Tetragonal BaMgZn from first principles

BaMgZn was modelled from BaMgAu (P4/nmm) by replacing Au by Zn.

The geometry is from r2SCAN (our DFT code, 500 eV cutoff) under symmetry constraints. Values from PBEsol (our DFT code) follow a separate relaxation.

Computing times, on virtual CPUs of a shared AMD EPYC server
Method | k-points | One run
r2SCAN (our DFT code) | 8×8×4 | 37 s on 1 CPU
PBEsol (our DFT code) | 8×8×4 | 24 s on 1 CPU
r2SCAN+rVV10 (VASP) | 8×8×4 | not given
v2-sregTM (VASP) | 8×8×4 | not given
HSE06 (our DFT code) | 7×7×3 | 33 s on 4 CPUs
HSEsol (our DFT code) | 7×7×3 | 32 s on 4 CPUs
One run is the wall time to compute the 6-atom cell from scratch, at fixed geometry with those k-points, plus any analysis of its bands, orbitals and charges, which differs between methods.

The plasma energy is the unscreened one, from the bands' slopes on the Fermi surface, which was sampled on a fine grid of its own, and not on the k-mesh. It is not the plasmon's energy, which is shifted by transitions between bands. Among metals that have been measured, Drude fits to optical data mostly come within 10% of such values for simple and noble metals. They are up to about 40% lower for transition metals and their compounds, and lower still for strongly correlated ones. The mean over directions is a root mean square, and can be far from the value in any one direction: here the values in the basal plane and along c differ by a factor of up to 2.5. The resistivity is only the part that phonons cause in a perfect, ordered crystal, by the Boltzmann equation with harmonic phonons and no thermal expansion. In tests, half of 74 compounds measured 1.1 to 2 times r2SCAN's value, or 1.2 to 2.1 times PBEsol's, in part from their defects. A quarter measured more, carbides often several times as much, and a few about a third less than was computed. The mean over directions is the inverse of the mean conductivity, and is near a polycrystal's value.

{"space_group": "P4/nmm (No. 129, origin choice 1)", "abc_angstrom": [4.609, 4.609, 8.964], "angles": [90, 90, 90], "sites": [["Mg", "2a", 0, 0, 0], ["Ba", "2c", 0.5, 0, 0.329], ["Zn", "2c", 0, 0.5, 0.193]]}

At 0 K, r2SCAN finds no imaginary vibration in a supercell of 108 atoms.

Formation energy (eV/atom): r2SCAN gives −0.150, PBEsol gives −0.132
Volume per atom (Å³): r2SCAN gives 31.74, PBEsol gives 29.93
Resistivity from phonons at 300 K (mean over directions), in μΩ cm: r2SCAN gives 28.6, PBEsol gives 34.4
Drude plasma energy (mean over directions), in eV: r2SCAN gives 4.08, PBEsol gives 3.89

It has no band gap in r2SCAN. It has none in HSE06 or HSEsol either. The machine-learned potential PET-OMAD-S has no result, as it relaxes the parent to another structure.